Relaxed structures: CoPt3Ni2

Films of CoPt3Ni2 were cut with (010) or (100) faces. Each has the bulk's composition, and bare surfaces. Indices refer to the conventional cell of the ordered crystal (C2/m). The in-plane lattice was held at the bulk's, and all atoms relaxed.

CoPt3Ni2 (C2/m), spin-polarized, relaxed in PBEsol:
{"group": "C2/m", "cell": {"a": 13.581, "b": 2.671, "c": 4.497, "beta": 108.18}, "sites": [["Co", "2d", 0, 0.5, 0.5], ["Ni", "4i", 0.168, 0.5, 0.0076], ["Pt", "2a", 0, 0, 0], ["Pt", "4i", 0.1641, 0, 0.5166]]}

The (010) surface of CoPt3Ni2 (C2/m), 8.0 Å film, spin-polarized, relaxed in PBEsol:
36
Lattice="12.9054 0.0024 0 -0.0909 4.4962 0 0 0 19.6787" pbc="T T F"
Pt 8.522 0.635 6.569
Pt 6.407 2.249 6.615
Pt 4.292 3.863 6.569
Ni 2.2 0.734 6.708
Co -0.045 2.248 6.679
Ni 10.614 3.765 6.708
Pt 0 0 7.711
Pt 10.725 1.555 7.75
Pt 2.089 2.944 7.75
Co 6.453 0.001 7.886
Ni 4.259 1.551 7.864
Ni 8.556 2.947 7.864
Co -0.045 2.248 9.091
Pt 8.548 0.647 9.21
Ni 2.157 0.728 9.153
Pt 6.407 2.249 9.248
Ni 10.658 3.77 9.153
Pt 4.266 3.851 9.21
Pt 0 0 10.43
Ni 4.25 1.521 10.525
Pt 10.764 1.605 10.469
Pt 2.05 2.894 10.469
Ni 8.564 2.978 10.525
Co 6.453 0.001 10.588
Ni 2.149 0.698 11.815
Co -0.045 2.248 11.793
Ni 10.666 3.8 11.815
Pt 8.587 0.697 11.929
Pt 4.227 3.802 11.929
Pt 6.407 2.249 11.968
Co 6.453 0.001 12.999
Ni 4.207 1.515 12.97
Ni 8.608 2.983 12.97
Pt 0 0 13.063
Pt 10.79 1.616 13.11
Pt 2.024 2.882 13.11

The (100) surface of CoPt3Ni2 (C2/m), 12.9 Å film, spin-polarized, relaxed in PBEsol:
12
Lattice="2.6713 0 0 0 4.4971 0 0 0 23.7888" pbc="T T F"
Pt 1.336 3.739 6.521
Ni 0 1.437 6.6
Co 0 4.401 8.625
Pt 1.336 2.162 8.709
Pt 1.336 0.492 10.773
Ni 0 2.797 10.862
Ni 1.336 3.553 12.926
Pt 0 1.362 13.016
Pt 0 4.189 15.08
Co 1.336 1.949 15.164
Ni 1.336 0.417 17.189
Pt 0 2.611 17.267
